Relaxed structures: CdSeMoO6

Biaxial strain was applied to a sheet of CdSeMoO6 in its plane. Positive strain is tensile. Only the atoms relaxed in the strained cells.

A sheet of CdSeMoO6, unstable to distortion according to a learned potential, relaxed in LDA (CP2K):
18
Lattice="5.1078 0 0 0 5.1078 0 0 0 20.2444" pbc="T T F"
O 1.581 0.973 6.254
O 3.527 4.135 6.254
Mo 2.554 0 7.273
Se 0 2.554 7.892
O 3.702 1.149 8.213
O 1.405 3.959 8.213
O 0.972 1.582 8.971
O 4.136 3.526 8.971
Cd 0 0 10.122
Cd 2.554 2.554 10.122
O 3.526 0.972 11.273
O 1.582 4.136 11.273
O 1.149 1.405 12.031
O 3.959 3.702 12.031
Se 2.554 0 12.352
Mo 0 2.554 12.971
O 4.135 1.581 13.99
O 0.973 3.527 13.99

A sheet of CdSeMoO6, +0.5% biaxial strain in its plane, relaxed in r2SCAN (VASP):
18
Lattice="5.2103 0 0 0 5.2103 0 0 0 20.2444" pbc="T T F"
O 1.642 0.964 6.218
O 3.569 4.247 6.218
Mo 2.605 0 7.235
Se 0 2.605 7.924
O 3.761 1.156 8.199
O 1.45 4.055 8.199
O 0.948 1.658 8.991
O 4.263 3.553 8.991
Cd 0 0 10.122
Cd 2.605 2.605 10.122
O 3.553 0.948 11.253
O 1.658 4.263 11.253
O 1.156 1.45 12.046
O 4.055 3.761 12.046
Se 2.605 0 12.32
Mo 0 2.605 13.009
O 4.247 1.642 14.026
O 0.964 3.569 14.026

A sheet of CdSeMoO6, +0.5% biaxial strain in its plane, relaxed in PBEsol (VASP):
18
Lattice="5.1834 0 0 0 5.1834 0 0 0 20.2444" pbc="T T F"
O 1.626 0.965 6.218
O 3.557 4.218 6.218
Mo 2.592 0 7.238
Se 0 2.592 7.911
O 3.749 1.157 8.184
O 1.435 4.026 8.184
O 0.959 1.632 8.989
O 4.224 3.551 8.989
Cd 0 0 10.122
Cd 2.592 2.592 10.122
O 3.551 0.959 11.255
O 1.632 4.224 11.255
O 1.157 1.435 12.061
O 4.026 3.749 12.061
Se 2.592 0 12.334
Mo 0 2.592 13.006
O 4.218 1.626 14.026
O 0.965 3.557 14.026

A sheet of CdSeMoO6, +0.5% biaxial strain in its plane, relaxed in LDA (CP2K):
18
Lattice="5.1343 0 0 0 5.1343 0 0 0 20.2444" pbc="T T F"
O 1.595 0.972 6.269
O 3.539 4.163 6.269
Mo 2.567 0 7.289
Se 0 2.567 7.905
O 3.72 1.153 8.224
O 1.414 3.981 8.224
O 0.972 1.596 8.982
O 4.163 3.539 8.982
Cd 0 0 10.122
Cd 2.567 2.567 10.122
O 3.539 0.972 11.263
O 1.596 4.163 11.263
O 1.153 1.414 12.02
O 3.981 3.72 12.02
Se 2.567 0 12.339
Mo 0 2.567 12.955
O 4.163 1.595 13.975
O 0.972 3.539 13.975

A sheet of CdSeMoO6, +1% biaxial strain in its plane, relaxed in r2SCAN (VASP):
18
Lattice="5.2362 0 0 0 5.2362 0 0 0 20.2444" pbc="T T F"
O 1.655 0.963 6.233
O 3.582 4.273 6.233
Mo 2.618 0 7.25
Se 0 2.618 7.936
O 3.778 1.16 8.21
O 1.459 4.077 8.21
O 0.948 1.67 9
O 4.289 3.566 9
Cd 0 0 10.122
Cd 2.618 2.618 10.122
O 3.566 0.948 11.244
O 1.67 4.289 11.244
O 1.16 1.459 12.035
O 4.077 3.778 12.035
Se 2.618 0 12.309
Mo 0 2.618 12.994
O 4.273 1.655 14.011
O 0.963 3.582 14.011

A sheet of CdSeMoO6, +1% biaxial strain in its plane, relaxed in PBEsol (VASP):
18
Lattice="5.2092 0 0 0 5.2092 0 0 0 20.2444" pbc="T T F"
O 1.64 0.965 6.235
O 3.569 4.244 6.235
Mo 2.605 0 7.255
Se 0 2.605 7.924
O 3.766 1.162 8.196
O 1.443 4.048 8.196
O 0.959 1.645 9
O 4.25 3.564 9
Cd 0 0 10.122
Cd 2.605 2.605 10.122
O 3.564 0.959 11.245
O 1.645 4.25 11.245
O 1.162 1.443 12.049
O 4.048 3.766 12.049
Se 2.605 0 12.321
Mo 0 2.605 12.989
O 4.244 1.64 14.01
O 0.965 3.569 14.01

A sheet of CdSeMoO6, +1% biaxial strain in its plane, relaxed in LDA (CP2K):
18
Lattice="5.1598 0 0 0 5.1598 0 0 0 20.2444" pbc="T T F"
O 1.609 0.971 6.287
O 3.551 4.189 6.287
Mo 2.58 0 7.307
Se 0 2.58 7.92
O 3.738 1.158 8.237
O 1.422 4.002 8.237
O 0.971 1.609 8.994
O 4.189 3.551 8.994
Cd 0 0 10.122
Cd 2.58 2.58 10.122
O 3.551 0.971 11.251
O 1.609 4.189 11.251
O 1.158 1.422 12.007
O 4.002 3.738 12.007
Se 2.58 0 12.325
Mo 0 2.58 12.937
O 4.189 1.609 13.957
O 0.971 3.551 13.957

A sheet of CdSeMoO6, +1.5% biaxial strain in its plane, relaxed in LDA (CP2K):
18
Lattice="5.1853 0 0 0 5.1853 0 0 0 20.2444" pbc="T T F"
O 1.622 0.971 6.306
O 3.564 4.214 6.306
Mo 2.593 0 7.326
Se 0 2.593 7.934
O 3.755 1.162 8.251
O 1.43 4.023 8.251
O 0.971 1.622 9.005
O 4.214 3.564 9.005
Cd 0 0 10.122
Cd 2.593 2.593 10.122
O 3.564 0.971 11.239
O 1.622 4.214 11.239
O 1.162 1.43 11.994
O 4.023 3.755 11.994
Se 2.593 0 12.31
Mo 0 2.593 12.918
O 4.214 1.622 13.938
O 0.971 3.564 13.938
